Relaxed structures: TaPd8

Films of TaPd8 with (100) faces were cut to different thicknesses. Each has the bulk's composition, and bare surfaces. Indices refer to the conventional cell of the ordered crystal (I4/mmm). On the cubic axes of the simpler crystal in which Pd and Ta aren't told apart, (100) is of the type {110}. The in-plane lattice was held at the bulk's, and all atoms relaxed.

The (100) surface of TaPd8 (I4/mmm), 4.1 Å film, relaxed in r2SCAN:
9
Lattice="3.9352 0 0 0 8.2913 0 0 0 15.8048" pbc="T T F"
Pd 0 0 6.607
Pd 0 2.805 6.583
Pd 0 5.486 6.583
Pd 1.968 1.433 7.902
Ta 1.968 4.146 7.902
Pd 1.968 6.859 7.902
Pd 0 0 9.198
Pd 0 2.805 9.221
Pd 0 5.486 9.221

The (100) surface of TaPd8 (I4/mmm), 4.1 Å film, relaxed in PBEsol:
9
Lattice="3.9006 0 0 0 8.2378 0 0 0 15.8048" pbc="T T F"
Pd 0 0 6.613
Pd 0 2.782 6.591
Pd 0 5.456 6.591
Pd 1.95 1.407 7.902
Ta 1.95 4.119 7.902
Pd 1.95 6.831 7.902
Pd 0 0 9.192
Pd 0 2.782 9.214
Pd 0 5.456 9.214

The (100) surface of TaPd8 (I4/mmm), 8.2 Å film, relaxed in r2SCAN:
18
Lattice="3.9352 0 0 0 8.2913 0 0 0 19.9263" pbc="T T F"
Pd 0 2.806 6.545
Pd 0 5.485 6.545
Pd 0 0 6.62
Pd 1.968 1.424 7.874
Ta 1.968 4.146 7.924
Pd 1.968 6.867 7.874
Pd 0 2.786 9.216
Pd 0 5.505 9.216
Pd 0 0 9.338
Pd 1.968 4.146 10.589
Pd 1.968 1.36 10.71
Pd 1.968 6.932 10.71
Ta 0 0 12.002
Pd 0 2.721 12.052
Pd 0 5.57 12.052
Pd 1.968 4.146 13.306
Pd 1.968 1.339 13.381
Pd 1.968 6.952 13.381

The (100) surface of TaPd8 (I4/mmm), 8.2 Å film, relaxed in PBEsol:
18
Lattice="3.9006 0 0 0 8.2378 0 0 0 19.9263" pbc="T T F"
Pd 0 0 6.642
Pd 0 2.779 6.568
Pd 0 5.459 6.568
Pd 1.95 1.403 7.895
Ta 1.95 4.119 7.915
Pd 1.95 6.835 7.895
Pd 0 2.766 9.226
Pd 0 5.471 9.226
Pd 0 0 9.338
Pd 1.95 4.119 10.588
Pd 1.95 1.353 10.7
Pd 1.95 6.885 10.7
Ta 0 0 12.011
Pd 0 2.716 12.031
Pd 0 5.522 12.031
Pd 1.95 4.119 13.284
Pd 1.95 1.34 13.358
Pd 1.95 6.898 13.358

The (100) surface of TaPd8 (I4/mmm), 12.4 Å film, relaxed in r2SCAN:
27
Lattice="3.9352 0 0 0 8.2913 0 0 0 24.0478" pbc="T T F"
Pd 0 2.814 6.542
Pd 0 5.478 6.542
Pd 0 0 6.597
Pd 1.968 1.429 7.859
Ta 1.968 4.146 7.911
Pd 1.968 6.862 7.859
Pd 0 2.784 9.225
Pd 0 5.507 9.225
Pd 0 0 9.301
Pd 1.968 4.146 10.592
Pd 1.968 1.353 10.677
Pd 1.968 6.938 10.677
Ta 0 0 12.024
Pd 0 2.732 12.024
Pd 0 5.559 12.024
Pd 1.968 1.353 13.371
Pd 1.968 6.938 13.371
Pd 1.968 4.146 13.456
Pd 0 0 14.746
Pd 0 2.784 14.822
Pd 0 5.507 14.822
Ta 1.968 4.146 16.137
Pd 1.968 1.429 16.189
Pd 1.968 6.862 16.189
Pd 0 0 17.45
Pd 0 2.814 17.506
Pd 0 5.478 17.506

The (100) surface of TaPd8 (I4/mmm), 12.4 Å film, relaxed in PBEsol:
27
Lattice="3.9006 0 0 0 8.2378 0 0 0 24.0478" pbc="T T F"
Pd 0 0 6.627
Pd 0 2.786 6.58
Pd 0 5.451 6.58
Pd 1.95 1.407 7.891
Ta 1.95 4.119 7.921
Pd 1.95 6.831 7.891
Pd 0 2.765 9.249
Pd 0 5.473 9.249
Pd 0 0 9.311
Pd 1.95 4.119 10.609
Pd 1.95 1.348 10.682
Pd 1.95 6.89 10.682
Ta 0 0 12.024
Pd 0 2.722 12.024
Pd 0 5.516 12.024
Pd 1.95 1.348 13.366
Pd 1.95 4.119 13.439
Pd 1.95 6.89 13.366
Pd 0 0 14.737
Pd 0 2.765 14.798
Pd 0 5.473 14.798
Ta 1.95 4.119 16.126
Pd 1.95 1.407 16.157
Pd 1.95 6.831 16.157
Pd 0 0 17.421
Pd 0 2.786 17.468
Pd 0 5.451 17.468

The (100) surface of TaPd8 (I4/mmm), 16.5 Å film, relaxed in r2SCAN:
36
Lattice="3.9352 0 0 0 8.2913 0 0 0 28.1693" pbc="T T F"
Pd 0 2.811 6.531
Pd 0 5.481 6.531
Pd 0 0 6.586
Pd 1.968 1.426 7.847
Pd 1.968 6.865 7.847
Ta 1.968 4.146 7.9
Pd 0 2.784 9.209
Pd 0 5.507 9.209
Pd 0 0 9.298
Pd 1.968 4.146 10.574
Pd 1.968 1.351 10.673
Pd 1.968 6.94 10.673
Ta 0 0 12.017
Pd 0 2.729 12.005
Pd 0 5.562 12.005
Pd 1.968 1.354 13.377
Pd 1.968 4.146 13.419
Pd 1.968 6.937 13.377
Pd 0 0 14.751
Pd 0 2.792 14.792
Pd 0 5.5 14.792
Pd 1.968 1.417 16.164
Ta 1.968 4.146 16.152
Pd 1.968 6.875 16.164
Pd 0 2.795 17.497
Pd 0 5.497 17.497
Pd 0 0 17.595
Pd 1.968 4.146 18.871
Pd 1.968 1.362 18.96
Pd 1.968 6.93 18.96
Ta 0 0 20.269
Pd 0 2.719 20.322
Pd 0 5.572 20.322
Pd 1.968 1.335 21.638
Pd 1.968 4.146 21.583
Pd 1.968 6.956 21.638

The (100) surface of TaPd8 (I4/mmm), 16.5 Å film, relaxed in PBEsol:
36
Lattice="3.9006 0 0 0 8.2378 0 0 0 28.1693" pbc="T T F"
Pd 0 0 6.635
Pd 0 2.784 6.583
Pd 0 5.454 6.583
Pd 1.95 1.404 7.894
Ta 1.95 4.119 7.922
Pd 1.95 6.834 7.894
Pd 0 2.765 9.247
Pd 0 5.473 9.247
Pd 0 0 9.324
Pd 1.95 4.119 10.602
Pd 1.95 1.347 10.693
Pd 1.95 6.891 10.693
Ta 0 0 12.031
Pd 0 2.719 12.018
Pd 0 5.519 12.018
Pd 1.95 1.349 13.386
Pd 1.95 4.119 13.414
Pd 1.95 6.889 13.386
Pd 0 0 14.755
Pd 0 2.77 14.783
Pd 0 5.467 14.783
Ta 1.95 4.119 16.138
Pd 1.95 1.4 16.151
Pd 1.95 6.838 16.151
Pd 0 2.772 17.476
Pd 0 5.466 17.476
Pd 0 0 17.567
Pd 1.95 4.119 18.845
Pd 1.95 1.354 18.923
Pd 1.95 6.883 18.923
Ta 0 0 20.247
Pd 0 2.715 20.275
Pd 0 5.523 20.275
Pd 1.95 4.119 21.534
Pd 1.95 1.335 21.586
Pd 1.95 6.902 21.586
